Relaxed structures: PbBiPO5

In PbBiPO5, one P atom in 6 was replaced by Ge or As. All runs used one cell of 48 atoms, in which the atoms and the lattice relaxed.

Ge substituting for P in PbBiPO5 (P-1), 1 in 6, spin-polarized, relaxed in HSE06:
48
Lattice="4.4678 6.8477 0.0532 3.7883 -4.3692 -6.2027 -9.5382 2.5828 -6.1231" pbc="T T T"
O 0.35 2.832 -10.502
Pb -1.247 5.014 -10.304
P -0.616 1.772 -9.966
O -3.334 -0.724 -9.891
O -2.027 2.402 -9.87
O -0.12 1.283 -8.599
P -2.913 -1.091 -8.455
O -1.552 -1.799 -8.436
O -5.713 1.33 -8.405
P -4.367 5.779 -8.388
O -3.132 4.846 -8.338
Pb -3.626 2.52 -8.123
Pb 2.378 2.493 -8.115
O 1.916 -2.09 -7.999
O -5.591 5.007 -7.86
O 0.474 4.813 -7.845
O -2.832 0.208 -7.61
O 3.081 0.103 -7.472
O -4.081 7.043 -7.546
Bi -0.838 0.839 -6.485
O 4.016 2.525 -6.453
O -2.05 2.561 -6.501
Bi 5.172 0.789 -6.446
O -7.86 2.615 -6.401
Bi -2.199 7.756 -6.369
Bi 1.071 -2.68 -5.862
O 6.631 2.386 -5.922
O -5.201 2.591 -5.933
O 0.561 2.482 -5.836
Bi -6.427 4.289 -5.785
Bi -0.476 4.276 -5.798
O 3.058 -2.153 -4.885
O 1.45 4.999 -4.895
O -4.461 4.927 -4.721
O -1.86 0.348 -4.427
O 4.476 0.384 -4.35
Pb 2.313 2.48 -4.063
Pb -3.59 2.56 -4.063
Ge 3.216 -0.738 -3.874
P 1.558 6.172 -3.882
O 1.723 0.157 -3.781
O 0.198 6.901 -3.805
O 4.849 3.641 -3.694
O -1.18 3.795 -3.64
O 2.006 5.622 -2.535
O 0.566 2.531 -2.281
P -0.78 3.276 -2.243
Pb 0.029 0.026 -2.091

Ge substituting for P in PbBiPO5 (P-1), 1 in 6, spin-polarized, relaxed in PBEsol:
48
Lattice="4.4214 6.8343 0.0212 3.6773 -4.2853 -6.1434 -9.2875 2.507 -6.0646" pbc="T T T"
O 0.46 2.864 -10.376
Pb -1.111 5.025 -10.241
P -0.543 1.77 -9.932
O -1.97 2.387 -9.89
O -3.167 -0.691 -9.789
O -0.084 1.238 -8.552
O -5.643 1.169 -8.385
P -2.806 -1.058 -8.328
P -4.193 5.76 -8.272
O -1.428 -1.741 -8.224
O -2.909 4.889 -8.174
Pb -3.581 2.53 -8.061
Pb 2.258 2.554 -8.056
O 0.507 4.792 -7.833
O -5.414 4.894 -7.844
O -2.807 0.236 -7.451
O 2.925 0.178 -7.354
O -4.046 7.009 -7.353
Bi -0.745 0.81 -6.399
Bi 5.063 0.825 -6.389
O -1.964 2.569 -6.362
O -7.682 2.568 -6.278
O 3.875 2.57 -6.317
Bi -2.057 7.656 -6.333
O -5.001 2.55 -5.989
O 6.524 2.431 -5.944
O 0.67 2.489 -5.891
Bi 0.99 -2.594 -5.835
Bi -6.268 4.264 -5.773
Bi -0.457 4.272 -5.789
O 3.065 -2.089 -5.012
O 1.567 4.94 -4.901
O -4.212 4.869 -4.8
O -1.772 0.354 -4.34
O 4.369 0.465 -4.232
Pb -3.423 2.514 -4.071
Pb 2.367 2.483 -4.096
Ge 3.086 -0.729 -3.896
O 1.568 0.141 -3.91
P 1.567 6.136 -3.898
O 0.186 6.839 -3.93
O 4.813 3.742 -3.644
O -1.1 3.758 -3.621
O 1.959 5.628 -2.497
O 0.641 2.55 -2.155
P -0.729 3.259 -2.194
Pb -0.04 0.049 -2.059
O -1.837 2.22 -1.815

Ge substituting for P in PbBiPO5 (P-1), 1 in 6, spin-polarized, relaxed in r2SCAN:
48
Lattice="4.4391 6.8396 0.0253 3.692 -4.2924 -6.1357 -9.3708 2.5353 -6.1014" pbc="T T T"
O 0.403 2.885 -10.397
Pb -1.175 5.058 -10.257
P -0.586 1.796 -9.948
O -2.004 2.416 -9.881
O -3.207 -0.695 -9.804
O -0.129 1.248 -8.583
O -5.709 1.214 -8.419
O -1.489 -1.753 -8.255
P -2.857 -1.061 -8.349
P -4.254 5.775 -8.295
O -2.99 4.887 -8.196
Pb -3.612 2.533 -8.071
Pb 2.285 2.537 -8.068
O 1.836 -2.055 -7.953
O -5.481 4.933 -7.871
O 0.478 4.811 -7.839
O -2.841 0.23 -7.482
O -4.087 7.012 -7.378
O 2.946 0.156 -7.344
Bi -0.776 0.826 -6.424
Bi 5.095 0.832 -6.385
O -1.991 2.57 -6.416
Bi -2.106 7.688 -6.362
O -7.74 2.584 -6.333
O 3.909 2.567 -6.35
O -5.067 2.581 -6.002
O 6.537 2.444 -5.917
O 0.621 2.504 -5.868
Bi 0.992 -2.596 -5.827
Bi -6.333 4.283 -5.802
Bi -0.484 4.287 -5.801
O 3.057 -2.073 -4.99
O 1.523 4.994 -4.939
O -4.289 4.915 -4.825
O -1.801 0.363 -4.363
O 4.397 0.457 -4.251
Pb 2.335 2.509 -4.078
Pb -3.487 2.553 -4.067
Ge 3.12 -0.713 -3.892
O 1.618 0.171 -3.869
P 1.558 6.164 -3.918
O 0.192 6.886 -3.918
O 4.863 3.734 -3.623
O -1.106 3.782 -3.611
O 1.939 5.62 -2.54
O 0.606 2.534 -2.181
P -0.749 3.261 -2.199
Pb -0.022 0.036 -2.075
